Computed properties of CdSn3Se4 (P4mm)

CdSn3Se4 was built from CdSn3O4 (P4mm; itself made from SnO by substitution) by replacing O by Se.

Method
The geometry is from rev-vdW-DF2 (VASP, 520 eV cutoff) under symmetry constraints.

Computing times, on virtual CPUs of a shared server
Method | k-points | One run
rev-vdW-DF2 (VASP) | 6×6×7 | 3.1 min on 2 CPUs
r2SCAN+rVV10 (VASP) | 6×6×7 | 5 min on 2 CPUs
One run is the wall time to compute the 8-atom cell from scratch, at fixed geometry with those k-points, plus any analysis of its bands, orbitals and charges, which differs between methods.

The cell's proportions changed by 58% as it relaxed. A machine-learned potential finds that this structure, once disturbed, distorts and gains at least 169 meV per atom. The density of states is a broadened average over interpolated bands, and can be 20% or more from the value at the Fermi level itself. The orbitals' densities at the program's own Fermi level add up to more than the rev-vdW-DF2 density of states. Two such values in three are over 10% too low, and some by half.

Properties
Method | Formation energy (eV/atom) | Volume per atom (Å³) | Density of states at E_F (states/eV per atom)
rev-vdW-DF2 | −0.286 | 26.95 | 0.23

It has no band gap in rev-vdW-DF2, and the states at the Fermi level are mainly Se p.

Structure
The crystal is tetragonal (P4mm). Its primitive cell in POSCAR format:
CdSn3Se4
1.0
7.3821 0 0
0 7.3821 0
0 0 3.956
Se Cd Sn
4 1 3
Direct
0.7538 0.2462 0.9771
0.7538 0.7538 0.9771
0.2462 0.7538 0.9771
0.2462 0.2462 0.9771
0.5 0.5 0.8281
0 0.5 0.3172
0 0 0.6291
0.5 0 0.3172